Relaxed structures: Mo2S3Se

One point defect at a time was put into Mo2S3Se: S vacancy (site 2 of 3); Se-on-S antisite (site 2 of 3); Cu interstitial. The perfect cell has 24 atoms. Its lattice was held, and the atoms relaxed.

Mo2S3Se (Pmc21), relaxed in r2SCAN+D3(BJ) (our DFT code):
{"group": "Pmc2_1", "cell": {"a": 3.201, "b": 5.54, "c": 12.554}, "sites": [["Mo", "2a", 0, 0.3352, 0.7478], ["Mo", "2b", 0.5, 0.17, 0.2476], ["S", "2a", 0, 0.3339, 0.3706], ["S", "2a", 0, 0.3342, 0.1242], ["S", "2b", 0.5, 0.1661, 0.6264], ["Se", "2b", 0.5, 0.1657, 0.8834]]}

Mo2S3Se (Pmc21), relaxed in rVV10 (our DFT code):
{"group": "Pmc2_1", "cell": {"a": 3.25, "b": 5.623, "c": 12.641}, "sites": [["Mo", "2a", 0, 0.3351, 0.7476], ["Mo", "2b", 0.5, 0.1703, 0.2475], ["S", "2a", 0, 0.3341, 0.3714], ["S", "2a", 0, 0.3344, 0.1231], ["S", "2b", 0.5, 0.1658, 0.6254], ["Se", "2b", 0.5, 0.1654, 0.885]]}

Mo2S3Se (Pmc21), relaxed in LDA (CP2K):
{"group": "Pmc2_1", "cell": {"a": 3.163, "b": 5.474, "c": 12.222}, "sites": [["Mo", "2a", 0, 0.3353, 0.7476], ["Mo", "2b", 0.5, 0.1696, 0.2475], ["S", "2a", 0, 0.3336, 0.374], ["S", "2a", 0, 0.3341, 0.1207], ["S", "2b", 0.5, 0.1666, 0.6227], ["Se", "2b", 0.5, 0.1659, 0.8875]]}

A neutral S vacancy (site 2 of 3) in Mo2S3Se (Pmc21), 24-atom cell, relaxed in r2SCAN+D3(BJ) (our DFT code):
23
Lattice="-3.2011 5.5401 0 -3.2011 -5.5401 0 3.2011 0 12.554" pbc="T T T"
S -3.201 -3.696 1.581
S -4.771 -0.909 1.599
S -1.632 -0.909 1.599
S -3.201 1.814 1.569
Mo -3.201 -1.895 3.115
Mo -4.823 0.955 3.11
Mo -1.58 0.955 3.11
Mo -3.201 3.683 3.113
S -3.201 1.859 4.648
Se -1.592 -0.928 4.815
Se -1.609 4.612 4.815
S -3.201 -1.849 7.831
S 0 -1.847 7.829
S -1.602 -4.616 7.858
S -1.599 0.925 7.858
Mo 0 -3.679 9.381
Mo -1.6 -0.938 9.379
Mo 1.6 -0.938 9.379
Mo 0 1.86 9.384
S 0 -1.846 10.923
S 0 3.695 10.924
Se -1.602 0.921 11.085
Se 1.602 0.921 11.085

A neutral S vacancy (site 2 of 3) in Mo2S3Se (Pmc21), 24-atom cell, relaxed in rVV10 (our DFT code):
23
Lattice="-3.2496 5.623 0 -3.2496 -5.623 0 3.2496 0 12.6415" pbc="T T T"
S -3.25 -3.75 1.577
S -4.845 -0.922 1.597
S -1.654 -0.922 1.597
S -3.25 1.844 1.566
Mo -3.25 -1.923 3.133
Mo -4.896 0.971 3.13
Mo -1.603 0.971 3.13
Mo -3.25 3.738 3.133
S -3.25 1.887 4.691
Se -1.617 -0.94 4.868
Se -1.633 4.683 4.868
S -1.626 -4.686 7.901
S -3.25 -1.877 7.873
S 0 -1.876 7.871
S -1.624 0.937 7.901
Mo 0 -3.735 9.445
Mo -1.625 -0.954 9.444
Mo 1.625 -0.954 9.444
Mo 0 1.888 9.448
S 0 -1.875 11.01
S 0 3.749 11.011
Se -1.626 0.934 11.184
Se 1.626 0.934 11.184

A neutral S vacancy (site 2 of 3) in Mo2S3Se (Pmc21), 24-atom cell, relaxed in LDA (CP2K):
23
Lattice="-3.1628 5.4736 0 -3.1628 -5.4736 0 3.1628 0 12.2223" pbc="T T T"
S -3.163 -3.653 1.483
S -4.711 -0.899 1.509
S -1.615 -0.899 1.509
S -3.163 1.79 1.482
Mo -3.163 -1.879 3.023
Mo -4.769 0.943 3.019
Mo -1.557 0.943 3.019
Mo -3.163 3.638 3.021
S -3.163 1.835 4.559
Se -1.573 -0.918 4.729
Se -1.589 4.555 4.729
S -1.581 -4.559 7.616
S -3.163 -1.823 7.591
S 0 -1.824 7.587
S -1.582 0.914 7.616
Mo 0 -3.634 9.14
Mo -1.581 -0.925 9.14
Mo 1.581 -0.925 9.14
Mo 0 1.839 9.141
S 0 -1.823 10.686
S 0 3.651 10.687
Se -1.583 0.912 10.851
Se 1.583 0.912 10.851

A neutral Se-on-S antisite (site 2 of 3) in Mo2S3Se (Pmc21), 24-atom cell, relaxed in r2SCAN+D3(BJ) (our DFT code):
24
Lattice="-3.2011 5.5401 0 -3.2011 -5.5401 0 3.2011 0 12.554" pbc="T T T"
S -3.201 1.852 1.536
S -3.201 -3.691 1.566
S -4.803 -0.924 1.563
S -1.599 -0.924 1.563
Mo -3.201 -1.844 3.092
Mo -4.788 0.932 3.089
Mo -1.614 0.932 3.089
Mo -3.201 3.681 3.092
S -3.201 1.848 4.632
Se -1.6 -0.92 4.794
Se 0 1.847 4.793
Se -1.601 4.62 4.794
S -3.201 -1.846 7.842
S 0 -1.849 7.839
S -1.599 -4.619 7.869
S -1.603 0.921 7.869
Mo 0 -3.68 9.393
Mo -1.6 -0.94 9.391
Mo 1.6 -0.94 9.391
Mo 0 1.859 9.391
S 0 -1.848 10.935
S 0 3.692 10.933
Se -1.601 0.92 11.095
Se 1.601 0.92 11.095

A neutral Se-on-S antisite (site 2 of 3) in Mo2S3Se (Pmc21), 24-atom cell, relaxed in rVV10 (our DFT code):
24
Lattice="-3.2496 5.623 0 -3.2496 -5.623 0 3.2496 0 12.6415" pbc="T T T"
S -3.25 1.881 1.532
S -3.25 -3.746 1.564
S -4.876 -0.937 1.561
S -1.623 -0.937 1.561
Mo -3.25 -1.871 3.11
Mo -4.86 0.947 3.108
Mo -1.639 0.947 3.108
Mo -3.25 3.736 3.111
S -3.25 1.876 4.673
Se -1.625 -0.933 4.847
Se 0 1.875 4.846
Se -1.625 4.69 4.847
S -1.623 -4.689 7.912
S -3.25 -1.874 7.883
S 0 -1.877 7.88
S -1.627 0.934 7.912
Mo 0 -3.735 9.456
Mo -1.624 -0.956 9.455
Mo 1.624 -0.956 9.455
Mo 0 1.887 9.454
S 0 -1.876 11.021
S 0 3.746 11.019
Se -1.625 0.933 11.192
Se 1.625 0.933 11.192

A neutral Se-on-S antisite (site 2 of 3) in Mo2S3Se (Pmc21), 24-atom cell, relaxed in LDA (CP2K):
24
Lattice="-3.1628 5.4736 0 -3.1628 -5.4736 0 3.1628 0 12.2223" pbc="T T T"
S -3.163 1.83 1.447
S -3.163 -3.646 1.476
S -4.746 -0.914 1.472
S -1.58 -0.914 1.472
Mo -3.163 -1.822 3
Mo -4.731 0.92 2.999
Mo -1.594 0.92 2.999
Mo -3.163 3.637 3.002
S -3.163 1.824 4.545
Se -1.581 -0.91 4.712
Se 0 1.824 4.711
Se -1.582 4.564 4.712
S -1.579 -4.562 7.623
S -3.163 -1.824 7.597
S 0 -1.827 7.594
S -1.584 0.911 7.623
Mo 0 -3.635 9.147
Mo -1.58 -0.927 9.146
Mo 1.58 -0.927 9.146
Mo 0 1.837 9.145
S 0 -1.825 10.694
S 0 3.648 10.692
Se -1.581 0.91 10.857
Se 1.581 0.91 10.857

A neutral Cu interstitial in Mo2S3Se (Pmc21), 24-atom cell, relaxed in r2SCAN+D3(BJ) (our DFT code):
25
Lattice="-3.2011 5.5401 0 -3.2011 -5.5401 0 3.2011 0 12.554" pbc="T T T"
S -3.161 -3.665 1.471
S -4.764 -0.896 1.494
S -1.559 -0.896 1.494
S -3.161 1.881 1.465
Mo -3.161 -1.823 3.017
Mo -4.748 0.964 3.017
Mo -1.574 0.964 3.017
Mo -3.161 3.706 3.029
S 0.04 1.873 4.525
S -3.161 1.876 4.577
Se -1.56 -0.893 4.738
Se -1.562 4.647 4.738
Cu 0.04 1.846 6.672
S 0.04 -1.817 7.844
S -1.512 -4.622 7.898
S -3.161 -1.769 7.859
S -1.609 0.918 7.898
Mo 0.04 -3.605 9.433
Mo -1.534 -0.941 9.431
Mo 1.613 -0.941 9.431
Mo 0.04 1.889 9.425
S 0.04 -1.818 11.007
S 0.04 3.71 10.97
Se -1.558 0.946 11.124
Se 1.637 0.946 11.124

A neutral Cu interstitial in Mo2S3Se (Pmc21), 24-atom cell, relaxed in rVV10 (our DFT code):
25
Lattice="-3.2496 5.623 0 -3.2496 -5.623 0 3.2496 0 12.6415" pbc="T T T"
S -3.209 -3.719 1.457
S -4.838 -0.91 1.481
S -1.581 -0.91 1.481
S -3.209 1.911 1.452
Mo -3.209 -1.846 3.022
Mo -4.818 0.977 3.023
Mo -1.6 0.977 3.023
Mo -3.209 3.762 3.039
S 0.04 1.902 4.541
S -3.209 1.903 4.608
Se -1.584 -0.905 4.781
Se -1.585 4.718 4.781
Cu 0.04 1.872 6.712
S -3.209 -1.789 7.913
S 0.04 -1.844 7.897
S -1.53 -4.694 7.954
S -1.639 0.929 7.954
Mo 0.04 -3.661 9.51
Mo -1.558 -0.955 9.509
Mo 1.639 -0.955 9.509
Mo 0.04 1.917 9.5
S 0.04 -1.845 11.107
S 0.04 3.764 11.07
Se -1.581 0.96 11.234
Se 1.661 0.96 11.234

A neutral Cu interstitial in Mo2S3Se (Pmc21), 24-atom cell, relaxed in LDA (CP2K):
25
Lattice="-3.1628 5.4736 0 -3.1628 -5.4736 0 3.1628 0 12.2223" pbc="T T T"
S -3.124 -3.618 1.365
S -4.71 -0.889 1.383
S -1.537 -0.889 1.383
S -3.124 1.863 1.359
Mo -3.124 -1.793 2.906
Mo -4.689 0.948 2.907
Mo -1.558 0.948 2.907
Mo -3.124 3.663 2.924
S 0.039 1.851 4.392
S -3.124 1.851 4.473
Se -1.542 -0.881 4.641
Se -1.542 4.593 4.641
Cu 0.039 1.827 6.511
S 0.039 -1.797 7.62
S -3.124 -1.733 7.636
S -1.482 -4.573 7.672
S -1.602 0.901 7.672
Mo 0.039 -3.573 9.207
Mo -1.519 -0.925 9.207
Mo 1.598 -0.925 9.207
Mo 0.039 1.865 9.196
S 0.039 3.663 10.749
S 0.039 -1.797 10.785
Se -1.536 0.936 10.907
Se 1.615 0.936 10.907
